Relaxed structures: CsNa2Bi

In CsNa2Bi, every Bi atom was replaced by P or As. Each began in the structure of CsNa2Bi, and the atoms and the lattice relaxed within its symmetry.

CsNa2Bi (Fm-3m), relaxed in LDA (GPAW):
{"group": "Fm-3m", "cell": {"a": 7.967}, "sites": [["Bi", "4a", 0, 0, 0], ["Cs", "4b", 0, 0, 0.5], ["Na", "8c", 0.25, 0.25, 0.25]]}

CsNa2Bi (Fm-3m), relaxed in r2SCAN0 (VASP):
{"group": "Fm-3m", "cell": {"a": 8.142}, "sites": [["Bi", "4a", 0, 0, 0], ["Cs", "4b", 0, 0, 0.5], ["Na", "8c", 0.25, 0.25, 0.25]]}

CsNa2P (Fm-3m), unstable to distortion according to a learned potential, relaxed in LDA (GPAW):
{"group": "Fm-3m", "cell": {"a": 7.393}, "sites": [["Cs", "4b", 0, 0, 0.5], ["Na", "8c", 0.25, 0.25, 0.25], ["P", "4a", 0, 0, 0]]}

CsNa2P (Fm-3m), unstable to distortion according to a learned potential, relaxed in PBEsol+D3 (SIESTA):
{"group": "Fm-3m", "cell": {"a": 7.491}, "sites": [["Cs", "4b", 0, 0, 0.5], ["Na", "8c", 0.25, 0.25, 0.25], ["P", "4a", 0, 0, 0]]}

CsNa2As (Fm-3m), unstable to distortion according to a learned potential, relaxed in LDA (GPAW):
{"group": "Fm-3m", "cell": {"a": 7.528}, "sites": [["As", "4a", 0, 0, 0], ["Cs", "4b", 0, 0, 0.5], ["Na", "8c", 0.25, 0.25, 0.25]]}

CsNa2As (Fm-3m), unstable to distortion according to a learned potential, relaxed in r2SCAN0 (VASP):
{"group": "Fm-3m", "cell": {"a": 7.659}, "sites": [["As", "4a", 0, 0, 0], ["Cs", "4b", 0, 0, 0.5], ["Na", "8c", 0.25, 0.25, 0.25]]}
